Relaxed structures: Li2TaNbO6

In Li2TaNbO6, every Li atom was replaced by Na, K or Ag. Each began in the structure of Li2TaNbO6, and the atoms and the lattice relaxed within its symmetry.

Ag2TaNbO6 (R3), relaxed in PBE (VASP):
{"group": "R3", "cell": {"a": 5.569, "c": 13.981}, "sites": [["Ag", "3a", 0, 0, 0.2488], ["Ag", "3a", 0, 0, 0.7495], ["Nb", "3a", 0, 0, 0.9943], ["O", "9b", 0.0005, 0.44, 0.2561], ["O", "9b", 0.0011, 0.5623, 0.756], ["Ta", "3a", 0, 0, 0.4948]]}
